Relaxed structures: Ta4Nb3

In Ta4Nb3, every Ta atom was replaced by V, Zr, Hf or W. Each began in the structure of Ta4Nb3, and the atoms and the lattice relaxed within its symmetry.

Ta4Nb3 (I4/mmm), relaxed in optB88-vdW (VASP):
{"group": "I4/mmm", "cell": {"a": 3.311, "c": 23.135}, "sites": [["Nb", "2a", 0, 0, 0], ["Nb", "4e", 0, 0, 0.1429], ["Ta", "4e", 0, 0, 0.2861], ["Ta", "4e", 0, 0, 0.4286]]}

Ta4Nb3 (I4/mmm), relaxed in mBEEF (VASP):
{"group": "I4/mmm", "cell": {"a": 3.266, "c": 22.841}, "sites": [["Nb", "2a", 0, 0, 0], ["Nb", "4e", 0, 0, 0.143], ["Ta", "4e", 0, 0, 0.2858], ["Ta", "4e", 0, 0, 0.4285]]}

Ta4Nb3 (I4/mmm), relaxed in r2SCAN+SOC (our DFT code):
{"group": "I4/mmm", "cell": {"a": 3.306, "c": 23.099}, "sites": [["Nb", "2a", 0, 0, 0], ["Nb", "4e", 0, 0, 0.143], ["Ta", "4e", 0, 0, 0.2861], ["Ta", "4e", 0, 0, 0.4285]]}

V4Nb3 (I4/mmm), unstable to distortion according to a learned potential, relaxed in PBEsol (our DFT code):
{"group": "I4/mmm", "cell": {"a": 3.1, "c": 21.799}, "sites": [["Nb", "2a", 0, 0, 0], ["Nb", "4e", 0, 0, 0.1445], ["V", "4e", 0, 0, 0.2811], ["V", "4e", 0, 0, 0.4273]]}

V4Nb3 (I4/mmm), unstable to distortion according to a learned potential, relaxed in r2SCAN+SOC (our DFT code):
{"group": "I4/mmm", "cell": {"a": 3.127, "c": 21.996}, "sites": [["Nb", "2a", 0, 0, 0], ["Nb", "4e", 0, 0, 0.1445], ["V", "4e", 0, 0, 0.2805], ["V", "4e", 0, 0, 0.4272]]}

V4Nb3 (I4/mmm), unstable to distortion according to a learned potential, relaxed in HSE06 (our DFT code):
{"group": "I4/mmm", "cell": {"a": 3.108, "c": 21.988}, "sites": [["Nb", "2a", 0, 0, 0], ["Nb", "4e", 0, 0, 0.1445], ["V", "4e", 0, 0, 0.2789], ["V", "4e", 0, 0, 0.4271]]}

Zr4Nb3 (I4/mmm), unstable to distortion according to a learned potential, relaxed in PBEsol (our DFT code):
{"group": "I4/mmm", "cell": {"a": 3.399, "c": 24.029}, "sites": [["Nb", "2a", 0, 0, 0], ["Nb", "4e", 0, 0, 0.14], ["Zr", "4e", 0, 0, 0.2909], ["Zr", "4e", 0, 0, 0.4294]]}

Zr4Nb3 (I4/mmm), unstable to distortion according to a learned potential, relaxed in r2SCAN+SOC (our DFT code):
{"group": "I4/mmm", "cell": {"a": 3.461, "c": 24.148}, "sites": [["Nb", "2a", 0, 0, 0], ["Nb", "4e", 0, 0, 0.1395], ["Zr", "4e", 0, 0, 0.2917], ["Zr", "4e", 0, 0, 0.4295]]}

Zr4Nb3 (I4/mmm), unstable to distortion according to a learned potential, relaxed in HSE06 (our DFT code):
{"group": "I4/mmm", "cell": {"a": 3.445, "c": 24.351}, "sites": [["Nb", "2a", 0, 0, 0], ["Nb", "4e", 0, 0, 0.1387], ["Zr", "4e", 0, 0, 0.293], ["Zr", "4e", 0, 0, 0.4299]]}

Hf4Nb3 (I4/mmm), unstable to distortion according to a learned potential, relaxed in PBEsol (our DFT code):
{"group": "I4/mmm", "cell": {"a": 3.563, "c": 21.636}, "sites": [["Hf", "4e", 0, 0, 0.2901], ["Hf", "4e", 0, 0, 0.4296], ["Nb", "2a", 0, 0, 0], ["Nb", "4e", 0, 0, 0.1405]]}

Hf4Nb3 (I4/mmm), unstable to distortion according to a learned potential, relaxed in r2SCAN+SOC (our DFT code):
{"group": "I4/mmm", "cell": {"a": 3.597, "c": 21.98}, "sites": [["Hf", "4e", 0, 0, 0.2915], ["Hf", "4e", 0, 0, 0.4306], ["Nb", "2a", 0, 0, 0], ["Nb", "4e", 0, 0, 0.1374]]}

Hf4Nb3 (I4/mmm), unstable to distortion according to a learned potential, relaxed in HSE06 (our DFT code):
{"group": "I4/mmm", "cell": {"a": 3.609, "c": 22.164}, "sites": [["Hf", "4e", 0, 0, 0.2937], ["Hf", "4e", 0, 0, 0.4317], ["Nb", "2a", 0, 0, 0], ["Nb", "4e", 0, 0, 0.1346]]}

W4Nb3 (I4/mmm), relaxed in PBEsol (our DFT code):
{"group": "I4/mmm", "cell": {"a": 3.195, "c": 22.439}, "sites": [["Nb", "2a", 0, 0, 0], ["Nb", "4e", 0, 0, 0.143], ["W", "4e", 0, 0, 0.2839], ["W", "4e", 0, 0, 0.4281]]}

W4Nb3 (I4/mmm), relaxed in optB88-vdW (VASP):
{"group": "I4/mmm", "cell": {"a": 3.225, "c": 22.658}, "sites": [["Nb", "2a", 0, 0, 0], ["Nb", "4e", 0, 0, 0.1429], ["W", "4e", 0, 0, 0.2839], ["W", "4e", 0, 0, 0.428]]}

W4Nb3 (I4/mmm), relaxed in mBEEF (VASP):
{"group": "I4/mmm", "cell": {"a": 3.183, "c": 22.378}, "sites": [["Nb", "2a", 0, 0, 0], ["Nb", "4e", 0, 0, 0.143], ["W", "4e", 0, 0, 0.2837], ["W", "4e", 0, 0, 0.428]]}

W4Nb3 (I4/mmm), relaxed in r2SCAN+SOC (our DFT code):
{"group": "I4/mmm", "cell": {"a": 3.216, "c": 22.596}, "sites": [["Nb", "2a", 0, 0, 0], ["Nb", "4e", 0, 0, 0.1429], ["W", "4e", 0, 0, 0.2837], ["W", "4e", 0, 0, 0.428]]}

W4Nb3 (I4/mmm), relaxed in HSE06 (our DFT code):
{"group": "I4/mmm", "cell": {"a": 3.206, "c": 22.525}, "sites": [["Nb", "2a", 0, 0, 0], ["Nb", "4e", 0, 0, 0.1428], ["W", "4e", 0, 0, 0.2836], ["W", "4e", 0, 0, 0.428]]}

Zr4Nb3 (I4/mmm), held on the lattice of Ta4Nb3, relaxed in r2SCAN (our DFT code):
{"group": "I4/mmm", "cell": {"a": 3.307, "c": 23.1}, "sites": [["Nb", "2a", 0, 0, 0], ["Nb", "4e", 0, 0, 0.1409], ["Zr", "4e", 0, 0, 0.2894], ["Zr", "4e", 0, 0, 0.4291]]}

Zr4Nb3 (I4/mmm), held on the lattice of Ta4Nb3, relaxed in PBEsol (our DFT code):
{"group": "I4/mmm", "cell": {"a": 3.28, "c": 22.917}, "sites": [["Nb", "2a", 0, 0, 0], ["Nb", "4e", 0, 0, 0.1413], ["Zr", "4e", 0, 0, 0.2891], ["Zr", "4e", 0, 0, 0.4291]]}

Zr4Nb3 (I4/mmm), held on the lattice of Ta4Nb3, relaxed in r2SCAN+SOC (our DFT code):
{"group": "I4/mmm", "cell": {"a": 3.306, "c": 23.098}, "sites": [["Nb", "2a", 0, 0, 0], ["Nb", "4e", 0, 0, 0.1409], ["Zr", "4e", 0, 0, 0.2894], ["Zr", "4e", 0, 0, 0.4291]]}

Zr4Nb3 (I4/mmm), held on the lattice of Ta4Nb3, relaxed in HSE06 (our DFT code):
{"group": "I4/mmm", "cell": {"a": 3.303, "c": 23.062}, "sites": [["Nb", "2a", 0, 0, 0], ["Nb", "4e", 0, 0, 0.1409], ["Zr", "4e", 0, 0, 0.2899], ["Zr", "4e", 0, 0, 0.4288]]}
